Relaxed structures: Ca3S2Se

Biaxial strain was applied to Ca3S2Se in the (10-10) plane. Positive strain is tensile. Indices refer to the conventional cell of the ordered crystal (P-3m1). On the cubic axes of the simpler crystal in which S and Se aren't told apart, (10-10) is of the type {211}. The atoms and the rest of the lattice relaxed, so that the only stress is the imposed one.

Ca3S2Se (P-3m1), relaxed in PBEsol (VASP):
{"group": "P-3m1", "cell": {"a": 4.041, "c": 9.909}, "sites": [["Ca", "1a", 0, 0, 0], ["Ca", "2d", "1/3", "2/3", 0.3251], ["S", "2d", "1/3", "2/3", 0.8373], ["Se", "1b", 0, 0, 0.5]]}

Ca3S2Se (P-3m1), -1.2% biaxial strain in the (10-10) plane, relaxed in r2SCAN (VASP):
{"group": "C2/m", "cell": {"a": 7.134, "b": 4.04, "c": 9.903, "beta": 90.23}, "sites": [["Ca", "2a", 0, 0, 0], ["Ca", "4i", 0.1671, 0.5, 0.3254], ["S", "4i", 0.1664, 0.5, 0.8372], ["Se", "2c", 0, 0, 0.5]]}

Ca3S2Se (P-3m1), -1.2% biaxial strain in the (10-10) plane, relaxed in PBEsol (VASP):
{"group": "C2/m", "cell": {"a": 7.056, "b": 3.993, "c": 9.79, "beta": 90.27}, "sites": [["Ca", "2a", 0, 0, 0], ["Ca", "4i", 0.1671, 0.5, 0.325], ["S", "4i", 0.1664, 0.5, 0.8373], ["Se", "2c", 0, 0, 0.5]]}

Ca3S2Se (P-3m1), -2.4% biaxial strain in the (10-10) plane, relaxed in r2SCAN (VASP):
{"group": "C2/m", "cell": {"a": 7.189, "b": 3.991, "c": 9.782, "beta": 90.49}, "sites": [["Ca", "2a", 0, 0, 0], ["Ca", "4i", 0.1676, 0.5, 0.3253], ["S", "4i", 0.1662, 0.5, 0.8372], ["Se", "2c", 0, 0, 0.5]]}

Ca3S2Se (P-3m1), -2.4% biaxial strain in the (10-10) plane, relaxed in PBEsol (VASP):
{"group": "C2/m", "cell": {"a": 7.113, "b": 3.944, "c": 9.671, "beta": 90.57}, "sites": [["Ca", "2a", 0, 0, 0], ["Ca", "4i", 0.1676, 0.5, 0.325], ["S", "4i", 0.1662, 0.5, 0.8374], ["Se", "2c", 0, 0, 0.5]]}

Ca3S2Se (P-3m1), -3.6% biaxial strain in the (10-10) plane, relaxed in r2SCAN (VASP):
{"group": "C2/m", "cell": {"a": 7.246, "b": 3.942, "c": 9.662, "beta": 90.76}, "sites": [["Ca", "2a", 0, 0, 0], ["Ca", "4i", 0.168, 0.5, 0.3253], ["S", "4i", 0.166, 0.5, 0.8373], ["Se", "2c", 0, 0, 0.5]]}

Ca3S2Se (P-3m1), -3.6% biaxial strain in the (10-10) plane, relaxed in PBEsol (VASP):
{"group": "C2/m", "cell": {"a": 7.172, "b": 3.896, "c": 9.553, "beta": 90.87}, "sites": [["Ca", "2a", 0, 0, 0], ["Ca", "4i", 0.168, 0.5, 0.3249], ["S", "4i", 0.1659, 0.5, 0.8374], ["Se", "2c", 0, 0, 0.5]]}

Ca3S2Se (P-3m1), -3.6% biaxial strain in the (10-10) plane, other dimensions held, relaxed in r2SCAN (VASP):
{"group": "C2/m", "cell": {"a": 7.082, "b": 3.942, "c": 9.662, "beta": 90.0}, "sites": [["Ca", "2a", 0, 0, 0], ["Ca", "4i", 0.1675, 0.5, 0.3252], ["S", "4i", 0.1663, 0.5, 0.8373], ["Se", "2c", 0, 0, 0.5]]}

Ca3S2Se (P-3m1), -3.6% biaxial strain in the (10-10) plane, other dimensions held, relaxed in PBEsol (VASP):
{"group": "C2/m", "cell": {"a": 7.0, "b": 3.896, "c": 9.552, "beta": 90.0}, "sites": [["Ca", "2a", 0, 0, 0], ["Ca", "4i", 0.1674, 0.5, 0.3249], ["S", "4i", 0.1663, 0.5, 0.8374], ["Se", "2c", 0, 0, 0.5]]}
